Hexagonal Ta6NiGe2 from first principles

Ta6NiGe2 was built from Zr6NiGa2 (P-62m) by replacing Ga by Ge, then replacing Zr by Ta.

r2SCAN: meta-GGA DFT (VASP), gave the structure
PBEsol: plane-wave DFT (VASP), relaxed for itself
PET-OMat-S: machine-learned potential, relaxed for itself
OFR2: meta-GGA DFT (VASP), at the r2SCAN geometry

Computing times, on virtual CPUs of a shared Intel Xeon server
Method | k-points | One run
r2SCAN (VASP) | 5×5×9 | not given
r2SCAN (GPAW) | 5×5×9 | 1.8 min on 6 CPUs
PBEsol (VASP) | 5×5×9 | not given
OFR2 (VASP) | 5×5×9 | not given
PET-OMat-S | n/a | under 1 s on 1 CPU
PBEsol+DMFT (w2dynamics) | 10×6×6 | not given
One run is the wall time to compute the 9-atom cell from scratch, at fixed geometry with those k-points, plus any analysis of its bands, orbitals and charges, which differs between methods. DMFT's k-points and times are for primitive cells, which can have fewer atoms, and one run covers its bands and all the iterations of its loop.

The properties listed below are for a state with no moment on Ni. OFR2 is an orbital-free form of r2SCAN, made for metals, which takes the density's Laplacian in place of the kinetic energy density. The density of states is a broadened average over interpolated bands, and can be 20% or more from the value at the Fermi level itself. A review of the runs doubts the density of states, as the average over energy may be far from the value at the Fermi level itself, and can even change the other way.

The crystal is hexagonal (P-62m). Its primitive cell in fractional coordinates:
a, b, c = 7.031, 7.031, 3.464 Å; α, β, γ = 90°, 90°, 120°
Ni 0 0 0
Ge 0.6667 0.3333 0.5
Ge 0.3333 0.6667 0.5
Ta 0 0.5893 0
Ta 0.5893 0 0
Ta 0.4107 0.4107 0
Ta 0 0.2492 0.5
Ta 0.2492 0 0.5
Ta 0.7508 0.7508 0.5

Method | Formation energy (eV/atom) | Volume per atom (Å³) | Bulk modulus (GPa) | Density of states within 0.4 eV of E_F (states/eV per atom)
r2SCAN | −0.315 | 16.48 | n/a | 0.53
PBEsol | −0.311 | 16.21 | n/a | 0.60
PET-OMat-S | −0.263 | 16.72 | 194 | n/a
OFR2 | n/a | n/a | n/a | 0.58

It has no band gap in r2SCAN, and the states at the Fermi level are mainly Ta d. Dynamical mean-field theory (PBEsol+DMFT in w2dynamics; U = 8.5 eV and J = 0.93 eV on Ni d) describes the paramagnet at 600 K. Such results depend on U and J. The paramagnet is a Fermi liquid. It has a mass enhancement of 1.0 and no large unscreened d moment.

At 0 K, PET-OMat-S finds a vibration that is very soft or unstable.